Relaxed structures: BaAuSn

In BaAuSn, every Ba atom was replaced by Li, Sr or La. Each began in the structure of BaAuSn, and the atoms and the lattice relaxed within its symmetry.

BaAuSn (P63/mmc), relaxed in r2SCAN+rVV10 (VASP):
{"group": "P6_3/mmc", "cell": {"a": 4.692, "c": 9.945}, "sites": [["Au", "2c", "1/3", "2/3", 0.25], ["Ba", "2a", 0, 0, 0], ["Sn", "2d", "1/3", "2/3", 0.75]]}

BaAuSn (P63/mmc), relaxed in OFR2 (VASP):
{"group": "P6_3/mmc", "cell": {"a": 4.673, "c": 9.846}, "sites": [["Au", "2c", "1/3", "2/3", 0.25], ["Ba", "2a", 0, 0, 0], ["Sn", "2d", "1/3", "2/3", 0.75]]}

BaAuSn (P63/mmc), relaxed in WC (SIESTA) (doubtful: it relaxed to a cell whose proportions differ from the given one's by over 8%):
{"group": "P6_3/mmc", "cell": {"a": 4.755, "c": 9.245}, "sites": [["Au", "2c", "1/3", "2/3", 0.25], ["Ba", "2a", 0, 0, 0], ["Sn", "2d", "1/3", "2/3", 0.75]]}

LiAuSn (P63/mmc), relaxed in LDA (GPAW):
{"group": "P6_3/mmc", "cell": {"a": 4.636, "c": 5.926}, "sites": [["Au", "2c", "1/3", "2/3", 0.25], ["Li", "2a", 0, 0, 0], ["Sn", "2d", "1/3", "2/3", 0.75]]}

LiAuSn (P63/mmc), relaxed in OFR2 (VASP):
{"group": "P6_3/mmc", "cell": {"a": 4.677, "c": 6.019}, "sites": [["Au", "2c", "1/3", "2/3", 0.25], ["Li", "2a", 0, 0, 0], ["Sn", "2d", "1/3", "2/3", 0.75]]}

LiAuSn (P63/mmc), relaxed in WC (SIESTA):
{"group": "P6_3/mmc", "cell": {"a": 4.708, "c": 6.022}, "sites": [["Au", "2c", "1/3", "2/3", 0.25], ["Li", "2a", 0, 0, 0], ["Sn", "2d", "1/3", "2/3", 0.75]]}

SrAuSn (P63/mmc), unstable to distortion according to a learned potential, relaxed in PBEsol (our DFT code) (doubtful: it relaxed to a cell whose proportions differ from the given one's by over 8%):
{"group": "P6_3/mmc", "cell": {"a": 4.772, "c": 8.019}, "sites": [["Au", "2c", "1/3", "2/3", 0.25], ["Sn", "2d", "1/3", "2/3", 0.75], ["Sr", "2a", 0, 0, 0]]}

SrAuSn (P63/mmc), unstable to distortion according to a learned potential, relaxed in LDA (GPAW) (doubtful: it relaxed to a cell whose proportions differ from the given one's by over 8%):
{"group": "P6_3/mmc", "cell": {"a": 4.728, "c": 7.887}, "sites": [["Au", "2c", "1/3", "2/3", 0.25], ["Sn", "2d", "1/3", "2/3", 0.75], ["Sr", "2a", 0, 0, 0]]}

SrAuSn (P63/mmc), unstable to distortion according to a learned potential, relaxed in r2SCAN+rVV10 (VASP):
{"group": "P6_3/mmc", "cell": {"a": 4.736, "c": 8.528}, "sites": [["Au", "2c", "1/3", "2/3", 0.25], ["Sn", "2d", "1/3", "2/3", 0.75], ["Sr", "2a", 0, 0, 0]]}

SrAuSn (P63/mmc), unstable to distortion according to a learned potential, relaxed in OFR2 (VASP):
{"group": "P6_3/mmc", "cell": {"a": 4.714, "c": 8.488}, "sites": [["Au", "2c", "1/3", "2/3", 0.25], ["Sn", "2d", "1/3", "2/3", 0.75], ["Sr", "2a", 0, 0, 0]]}

SrAuSn (P63/mmc), unstable to distortion according to a learned potential, relaxed in WC (SIESTA) (doubtful: it relaxed to a cell whose proportions differ from the given one's by over 8%):
{"group": "P6_3/mmc", "cell": {"a": 4.803, "c": 7.925}, "sites": [["Au", "2c", "1/3", "2/3", 0.25], ["Sn", "2d", "1/3", "2/3", 0.75], ["Sr", "2a", 0, 0, 0]]}

LaAuSn (P63/mmc), unstable to distortion according to a learned potential, relaxed in r2SCAN (our DFT code):
{"group": "P6_3/mmc", "cell": {"a": 4.716, "c": 8.385}, "sites": [["Au", "2c", "1/3", "2/3", 0.25], ["La", "2a", 0, 0, 0], ["Sn", "2d", "1/3", "2/3", 0.75]]}

LaAuSn (P63/mmc), unstable to distortion according to a learned potential, relaxed in PBEsol (our DFT code):
{"group": "P6_3/mmc", "cell": {"a": 4.696, "c": 8.094}, "sites": [["Au", "2c", "1/3", "2/3", 0.25], ["La", "2a", 0, 0, 0], ["Sn", "2d", "1/3", "2/3", 0.75]]}

LaAuSn (P63/mmc), unstable to distortion according to a learned potential, relaxed in LDA (GPAW):
{"group": "P6_3/mmc", "cell": {"a": 4.655, "c": 8.024}, "sites": [["Au", "2c", "1/3", "2/3", 0.25], ["La", "2a", 0, 0, 0], ["Sn", "2d", "1/3", "2/3", 0.75]]}

LaAuSn (P63/mmc), unstable to distortion according to a learned potential, relaxed in r2SCAN+rVV10 (VASP):
{"group": "P6_3/mmc", "cell": {"a": 4.706, "c": 8.3}, "sites": [["Au", "2c", "1/3", "2/3", 0.25], ["La", "2a", 0, 0, 0], ["Sn", "2d", "1/3", "2/3", 0.75]]}

LaAuSn (P63/mmc), unstable to distortion according to a learned potential, relaxed in OFR2 (VASP):
{"group": "P6_3/mmc", "cell": {"a": 4.684, "c": 8.229}, "sites": [["Au", "2c", "1/3", "2/3", 0.25], ["La", "2a", 0, 0, 0], ["Sn", "2d", "1/3", "2/3", 0.75]]}

LaAuSn (P63/mmc), unstable to distortion according to a learned potential, relaxed in WC (SIESTA):
{"group": "P6_3/mmc", "cell": {"a": 4.719, "c": 8.048}, "sites": [["Au", "2c", "1/3", "2/3", 0.25], ["La", "2a", 0, 0, 0], ["Sn", "2d", "1/3", "2/3", 0.75]]}

SrAuSn (P63/mmc), held on the lattice of BaAuSn, relaxed in r2SCAN (our DFT code):
{"group": "P6_3/mmc", "cell": {"a": 4.704, "c": 10.081}, "sites": [["Au", "2c", "1/3", "2/3", 0.25], ["Sn", "2d", "1/3", "2/3", 0.75], ["Sr", "2a", 0, 0, 0]]}

SrAuSn (P63/mmc), held on the lattice of BaAuSn, relaxed in PBEsol (our DFT code):
{"group": "P6_3/mmc", "cell": {"a": 4.682, "c": 9.743}, "sites": [["Au", "2c", "1/3", "2/3", 0.25], ["Sn", "2d", "1/3", "2/3", 0.75], ["Sr", "2a", 0, 0, 0]]}

SrAuSn (P63/mmc), held on the lattice of BaAuSn, relaxed in LDA (GPAW):
{"group": "P6_3/mmc", "cell": {"a": 4.651, "c": 9.553}, "sites": [["Au", "2c", "1/3", "2/3", 0.25], ["Sn", "2d", "1/3", "2/3", 0.75], ["Sr", "2a", 0, 0, 0]]}

SrAuSn (P63/mmc), held on the lattice of BaAuSn, relaxed in r2SCAN+rVV10 (VASP):
{"group": "P6_3/mmc", "cell": {"a": 4.692, "c": 9.945}, "sites": [["Au", "2c", "1/3", "2/3", 0.25], ["Sn", "2d", "1/3", "2/3", 0.75], ["Sr", "2a", 0, 0, 0]]}

SrAuSn (P63/mmc), held on the lattice of BaAuSn, relaxed in OFR2 (VASP):
{"group": "P6_3/mmc", "cell": {"a": 4.673, "c": 9.847}, "sites": [["Au", "2c", "1/3", "2/3", 0.25], ["Sn", "2d", "1/3", "2/3", 0.75], ["Sr", "2a", 0, 0, 0]]}

SrAuSn (P63/mmc), held on the lattice of BaAuSn, relaxed in WC (SIESTA) (doubtful: it relaxed to a cell whose proportions differ from the given one's by over 8%):
{"group": "P6_3/mmc", "cell": {"a": 4.755, "c": 9.245}, "sites": [["Au", "2c", "1/3", "2/3", 0.25], ["Sn", "2d", "1/3", "2/3", 0.75], ["Sr", "2a", 0, 0, 0]]}
